Computed properties of Pt4SiGe (I41/amd)

Pt4SiGe was modelled from Pt2Si (I4/mmm) by replacing 50% of the Si by Ge in an ordered pattern.

Method
Structure relaxed by PBEsol in the program VASP. Relaxed separately: the machine-learned potential PET-OMat-S.

Computing times, on virtual CPUs of a shared server
Method | k-points | One run
PBEsol (VASP) | 6×6×6 | 3.5 min on 2 CPUs
PET-OMat-S | n/a | under 1 s on 1 CPU
One run is the wall time to compute the 12-atom cell from scratch, at fixed geometry with those k-points, plus any analysis of its bands, orbitals and charges, which differs between methods.

The density of states is a broadened average over interpolated bands, and can be 20% or more from the value at the Fermi level itself. The k-mesh alone can make changes of about 3% in the density of states, so its trend here is hardly resolved.

Properties
Method | Formation energy (eV/atom) | Volume per atom (Å³) | Bulk modulus (GPa) | Density of states within 0.4 eV of E_F (states/eV per atom)
PBEsol | −0.570 | 15.84 | n/a | 0.27
PET-OMat-S | −0.547 | 16.41 | 185 | n/a

It has no band gap in PBEsol.

Stability
At 0 K, PET-OMat-S finds no imaginary vibration in a supercell of 48 atoms. Its PBEsol energy of mixing from Pt2Si and Pt2Ge in the I4/mmm structure is +8 meV/atom.

Structure
The crystal is tetragonal, I41/amd (No. 141, origin choice 1), with a = 5.596 Å, c = 12.143 Å. Its sites are Ge 4a (0, 0, 0); Si 4b (0, 0, 1/2); Pt 16f (0.255, 1/4, 0.1250).